Relaxed structures: LaYAl2O6

One point defect at a time was put into LaYAl2O6: Y vacancy; Al-on-La antisite. The perfect cell has 40 atoms. Its lattice was held, and the atoms relaxed.

A neutral Y vacancy in LaYAl2O6 (R32), 40-atom cell, spin-polarized, relaxed in PBEsol (VASP):
{"group": "R32", "cell": {"a": 10.619, "c": 12.852}, "sites": [["Al", "6c", 0, 0, 0.2532], ["Al", "18f", 0.0042, 0.5007, 0.2499], ["La", "3a", 0, 0, 0], ["La", "9d", 0, 0.4996, 0], ["O", "9d", 0, 0.2266, 0], ["O", "9d", 0, 0.7295, 0], ["O", "9e", 0, 0.284, 0.5], ["O", "9e", 0, 0.7633, 0.5], ["O", "18f", 0.0516, 0.8862, 0.1641], ["O", "18f", 0.0667, 0.1759, 0.6767], ["Y", "9e", 0, 0.5027, 0.5]]}

A neutral Al-on-La antisite in LaYAl2O6 (R32), 40-atom cell, relaxed in PBEsol (VASP):
{"group": "R32", "cell": {"a": 10.619, "c": 12.852}, "sites": [["Al", "3a", 0, 0, 0], ["Al", "6c", 0, 0, 0.2498], ["Al", "18f", 0.0088, 0.5059, 0.7508], ["La", "9d", 0, 0.5027, 0], ["O", "9d", 0, 0.1795, 0], ["O", "9d", 0, 0.7201, 0], ["O", "9e", 0, 0.2964, 0.5], ["O", "9e", 0, 0.7853, 0.5], ["O", "18f", 0.0453, 0.8779, 0.1718], ["O", "18f", 0.0573, 0.172, 0.6643], ["Y", "3b", 0, 0, 0.5], ["Y", "9e", 0, 0.5061, 0.5]]}
